Cubic Pd4Mg3In5 from first principles

Pd4Mg3In5 was derived from PtIn2 (Fm-3m) by replacing 37.5% of the In by Mg in an ordered pattern, then replacing Pt by Pd.

Method
r2SCAN: meta-GGA DFT (our DFT code), gave the structure
HISS: hybrid DFT (our DFT code), relaxed for itself
PBEsol: plane-wave DFT (our DFT code), relaxed for itself
PET-OMat-S: machine-learned potential, relaxed for itself

Computing times, on virtual CPUs of a shared AMD EPYC server
Method | k-points | One run
r2SCAN (our DFT code) | 6×6×6 | 78 s on 1 CPU
PBEsol (our DFT code) | 6×6×6 | 45 s on 1 CPU
OFR2 (VASP) | 6×6×6 | not given
r2SCAN+rVV10 (our DFT code) | 6×6×6 | 38 s on 1 CPU
HISS (our DFT code) | 6×6×6 | 54 s on 12 CPUs
PET-OMat-S | n/a | under 1 s on 1 CPU
One run is the wall time to compute the 12-atom cell from scratch, at fixed geometry with those k-points, plus any analysis of its bands, orbitals and charges, which differs between methods.

HISS tends to make a metal's bands too wide and its moments too large, so a GGA is often nearer to measurement. HISS is a doubly range-separated hybrid on PBE, with exact exchange only at middle range. The density of states is a broadened average over interpolated bands, and can be 20% or more from the value at the Fermi level itself.

Structure
Cubic, P-43m (No. 215), with a = 6.342 Å
In 3d (0, 0, 1/2), 1b (1/2, 1/2, 1/2), 1a (0, 0, 0)
Mg 3c (0, 1/2, 1/2)
Pd 4e (0.250, 0.250, 0.750)

Properties
Property | r2SCAN | HISS | PBEsol | PET-OMat-S
Formation energy (eV/atom) | −0.490 | n/a | −0.434 | −0.436
Volume per atom (Å³) | 21.26 | 21.32 | 20.94 | 22.02
Bulk modulus (GPa) | n/a | n/a | 82 | 66
Density of states within 0.4 eV of E_F (states/eV per atom) | 0.43 | 0.38 | 0.45 | n/a
Shear modulus (GPa) | n/a | n/a | 23 | 8
Debye temperature from elasticity (K) | n/a | n/a | 221 | 129
Highest phonon at Γ (cm⁻¹) | 224 | n/a | 227 | 202

It has no band gap in r2SCAN, and the states at the Fermi level are mainly In p. It has none in HISS either.

Stability
At 0 K, r2SCAN finds no imaginary vibration at the zone centre.